Relaxed structures: YTiSi

Films of YTiSi with (100) faces were cut to different thicknesses. Each has the bulk's composition, and bare surfaces. Indices refer to the conventional cell of the ordered crystal (P4/nmm). The in-plane lattice was held at the bulk's, and all atoms relaxed.

YTiSi (P4/nmm), spin-polarized, relaxed in PBE (VASP):
{"group": "P4/nmm", "origin": 2, "cell": {"a": 4.035, "c": 7.584}, "sites": [["Si", "2c", 0.25, 0.25, 0.7631], ["Ti", "2a", 0.25, 0.75, 0], ["Y", "2c", 0.25, 0.25, 0.3445]]}

The (100) surface of YTiSi (P4/nmm), 4.0 Å film, spin-polarized, relaxed in PBE (VASP):
6
Lattice="4.0347 0 0 0 7.5842 0 0 0 15.0173" pbc="T T F"
Y 0 2.743 6.425
Ti 2.017 7.364 6.585
Si 0 5.729 6.859
Si 2.017 1.855 8.158
Ti 0 0.22 8.432
Y 2.017 4.841 8.592

The (100) surface of YTiSi (P4/nmm), 6.1 Å film, spin-polarized, relaxed in PBE (VASP):
9
Lattice="4.0347 0 0 0 7.5842 0 0 0 17.0346" pbc="T T F"
Y 0 2.634 6.561
Si 0 5.849 6.6
Ti 2.017 7.473 6.56
Ti 0 0.08 8.517
Si 2.017 1.806 8.517
Y 2.017 4.94 8.517
Si 0 5.849 10.434
Y 0 2.634 10.474
Ti 2.017 7.473 10.475

The (100) surface of YTiSi (P4/nmm), 8.1 Å film, spin-polarized, relaxed in PBE (VASP):
12
Lattice="4.0347 0 0 0 7.5842 0 0 0 19.052" pbc="T T F"
Y 0 2.584 6.517
Ti 2.017 7.332 6.604
Si 0 5.698 6.668
Si 2.017 1.753 8.384
Ti 0 7.561 8.542
Y 2.017 4.916 8.614
Y 0 2.668 10.438
Ti 2.017 0.023 10.51
Si 0 5.831 10.667
Ti 0 0.252 12.448
Si 2.017 1.886 12.384
Y 2.017 5 12.535

The (100) surface of YTiSi (P4/nmm), 10.1 Å film, spin-polarized, relaxed in PBE (VASP):
15
Lattice="4.0347 0 0 0 7.5842 0 0 0 21.0693" pbc="T T F"
Y 0 2.62 6.522
Si 0 5.805 6.65
Ti 2.017 7.427 6.599
Si 2.017 1.824 8.42
Ti 0 0.062 8.565
Y 2.017 4.939 8.574
Ti 2.017 0.09 10.535
Y 0 2.631 10.535
Si 0 5.832 10.535
Ti 0 0.062 12.504
Y 2.017 4.939 12.495
Si 2.017 1.824 12.649
Si 0 5.805 14.42
Y 0 2.62 14.548
Ti 2.017 7.427 14.47
